Relaxed structures: Li3GaAl2O6

In Li3GaAl2O6, one Al atom in 6 was replaced by Cd, Hg or Pb. All runs used one cell of 36 atoms, in which the atoms and the lattice relaxed.

Cd substituting for Al in Li3GaAl2O6 (C2/m), 1 in 6, spin-polarized, relaxed in PBEsol (VASP):
36
Lattice="4.8714 4.3353 0.0028 -4.8714 4.3353 -0.0028 -3.6166 0 7.4058" pbc="T T T"
O -3.439 4.511 0.487
O 1.433 5.604 0.49
O 1.51 2.89 0.572
Cd -2.232 2.89 1.233
Al 2.65 4.298 1.208
Al -2.222 5.818 1.205
O -1.061 7.226 1.821
O -0.982 1.26 1.909
O -0.982 4.521 1.909
Li 0.457 2.89 2.488
Li -4.455 4.339 2.498
Li 0.416 5.777 2.501
O 1.857 4.325 3.004
O -3.015 5.79 3.001
O -3.076 2.89 3.243
Ga -1.813 1.43 3.728
Ga -1.813 4.351 3.728
Ga -1.814 7.226 3.702
O -0.607 2.89 4.399
O -5.498 4.337 4.398
O -0.626 5.778 4.401
Li -4.029 2.89 4.964
Li 0.834 4.321 4.982
Li -4.037 5.795 4.979
O -2.542 1.446 5.581
O -2.542 4.334 5.581
O -2.565 7.226 5.58
Al -1.382 2.89 6.186
Al -6.26 4.352 6.159
Al -1.389 5.763 6.162
O -5.076 2.89 6.614
O -0.229 4.325 6.808
O -5.101 5.791 6.805
Li -3.619 1.439 7.364
Li -3.619 4.341 7.364
Li -3.653 7.226 7.356

Hg substituting for Al in Li3GaAl2O6 (C2/m), 1 in 6, spin-polarized, relaxed in PBEsol (VASP):
36
Lattice="4.8657 4.3223 -0.0383 -4.8657 4.3223 0.0383 -3.6749 0 7.5476" pbc="T T T"
O 1.443 5.589 0.446
O 1.512 2.882 0.543
O -3.423 4.496 0.484
Al 2.64 4.275 1.197
Al -2.226 5.81 1.236
Hg -2.239 2.882 1.272
O -1.075 7.204 1.87
O -1.007 1.257 1.973
O -1.007 4.507 1.973
Li 0.425 2.882 2.546
Li 0.382 5.777 2.614
Li -4.483 4.308 2.652
O 1.822 4.313 3.003
O -3.043 5.772 3.041
O -3.142 2.882 3.397
Ga -1.876 1.433 3.823
Ga -1.876 4.331 3.823
Ga -1.853 7.204 3.766
O -0.648 2.882 4.491
O -5.542 4.339 4.498
O -0.676 5.747 4.459
Li -4.067 2.882 5.081
Li 0.787 4.295 5.073
Li -4.078 5.79 5.111
O -2.575 1.428 5.691
O -2.575 4.335 5.691
O -2.606 7.204 5.659
Al -1.409 5.758 6.24
Al -1.428 2.882 6.29
Al -6.275 4.327 6.279
O -5.087 2.882 6.685
O -0.272 4.313 6.925
O -5.137 5.773 6.963
Li -3.672 1.458 7.447
Li -3.672 4.305 7.447
Li -3.703 7.204 7.488

Pb substituting for Al in Li3GaAl2O6 (C2/m), 1 in 6, spin-polarized, relaxed in PBEsol (VASP):
36
Lattice="4.8971 4.3814 -0.0031 -4.8971 4.3814 0.0031 -3.6449 0 7.4902" pbc="T T T"
O -3.452 4.606 0.45
O 1.446 5.617 0.447
O 1.537 2.921 0.557
Al 2.667 4.317 1.207
Al -2.23 5.906 1.211
Pb -2.259 2.921 1.263
O -1.084 7.302 1.844
O -0.975 1.216 1.955
O -0.975 4.626 1.955
Li 0.491 2.921 2.56
Li -4.516 4.4 2.616
Li 0.381 5.823 2.613
O 1.864 4.368 3.03
O -3.033 5.855 3.033
O -3.131 2.921 3.35
Ga -1.832 7.302 3.741
Ga -1.835 1.432 3.787
Ga -1.835 4.41 3.787
O -0.625 2.921 4.435
O -5.547 4.384 4.454
O -0.65 5.84 4.451
Li -4.058 2.921 5.047
Li 0.829 4.356 5.043
Li -4.068 5.867 5.046
O -2.548 1.463 5.63
O -2.548 4.379 5.63
O -2.58 7.302 5.634
Al -1.397 2.921 6.242
Al -6.298 4.413 6.207
Al -1.401 5.81 6.204
O -5.108 2.921 6.665
O -0.231 4.362 6.867
O -5.128 5.862 6.87
Li -3.612 1.432 7.417
Li -3.612 4.409 7.417
Li -3.72 7.302 7.395
